Relaxed structures: Si3N4

Films of Si3N4 with (0001) faces were cut to different thicknesses. Each has the bulk's composition, and bare surfaces. The in-plane lattice was held at the bulk's, and all atoms relaxed.

The (0001) surface of Si3N4 (P63/m), 4.4 Å film, relaxed in PBEsol (VASP):
21
Lattice="7.6271 0 0 -3.8136 6.6053 0 0 0 15.9112" pbc="T T F"
N 3.814 2.202 6.147
N -0.83 2.159 6.469
N 2.359 4.807 6.469
N -1.529 6.245 6.469
Si 2.411 1.239 6.649
Si 5.349 1.469 6.649
Si 3.681 3.898 6.649
N 5 0.373 7.956
N 1.636 2.089 7.956
Si -0.091 2.658 7.956
N 4.804 4.144 7.956
N 0 4.404 7.956
Si 1.557 5.198 7.956
Si -1.466 5.355 7.956
Si 2.411 1.239 9.262
Si 5.349 1.469 9.262
Si 3.681 3.898 9.262
N -0.83 2.159 9.442
N 2.359 4.807 9.442
N -1.529 6.245 9.442
N 3.814 2.202 9.764

The (0001) surface of Si3N4 (P63/m), 5.8 Å film, relaxed in PBEsol (VASP):
28
Lattice="7.6271 0 0 -3.8136 6.6053 0 0 0 17.3667" pbc="T T F"
N 3.814 2.202 6.265
N -0.962 2.22 6.425
N 2.372 4.662 6.425
N -1.41 6.328 6.425
Si 2.401 1.303 6.753
Si 5.298 1.428 6.753
Si 3.741 3.875 6.753
Si -0.144 2.671 7.823
Si 1.573 5.145 7.823
Si -1.428 5.395 7.823
N 0 4.404 7.935
N 5.185 0.275 7.995
N 1.459 1.977 7.995
N 4.796 4.353 7.995
N 3.814 2.202 9.432
N -0.983 2.252 9.372
N 2.354 4.628 9.372
N -1.372 6.33 9.372
Si 5.242 1.211 9.544
Si 2.241 1.46 9.544
Si 3.958 3.934 9.544
Si 0.072 2.731 10.613
Si -1.485 5.178 10.613
Si 1.413 5.302 10.613
N 5.223 0.277 10.942
N 1.442 1.943 10.942
N 4.775 4.385 10.942
N 0 4.404 11.102

The (0001) surface of Si3N4 (P63/m), 7.3 Å film, relaxed in PBEsol (VASP):
35
Lattice="7.6271 0 0 -3.8136 6.6053 0 0 0 18.8223" pbc="T T F"
N 3.814 2.202 6.214
N -0.963 2.206 6.458
N 2.384 4.668 6.458
N -1.421 6.336 6.458
Si 2.382 1.322 6.701
Si 5.291 1.402 6.701
Si 3.767 3.881 6.701
Si -0.174 2.682 7.882
N 0 4.404 7.922
Si 1.578 5.114 7.882
Si -1.404 5.415 7.882
N 5.127 0.252 7.95
N 1.468 2.039 7.95
N 4.845 4.314 7.95
Si 5.256 1.197 9.411
Si 2.222 1.455 9.411
N -0.916 2.142 9.411
N 3.814 2.202 9.411
Si 3.962 3.953 9.411
N 2.417 4.741 9.411
N -1.501 6.328 9.411
N 5.127 0.252 10.872
N 1.468 2.039 10.872
Si -0.174 2.682 10.941
N 4.845 4.314 10.872
N 0 4.404 10.9
Si 1.578 5.114 10.941
Si -1.404 5.415 10.941
Si 2.382 1.322 12.121
Si 5.291 1.402 12.121
Si 3.767 3.881 12.121
N -0.963 2.206 12.364
N 2.384 4.668 12.364
N -1.421 6.336 12.364
N 3.814 2.202 12.608
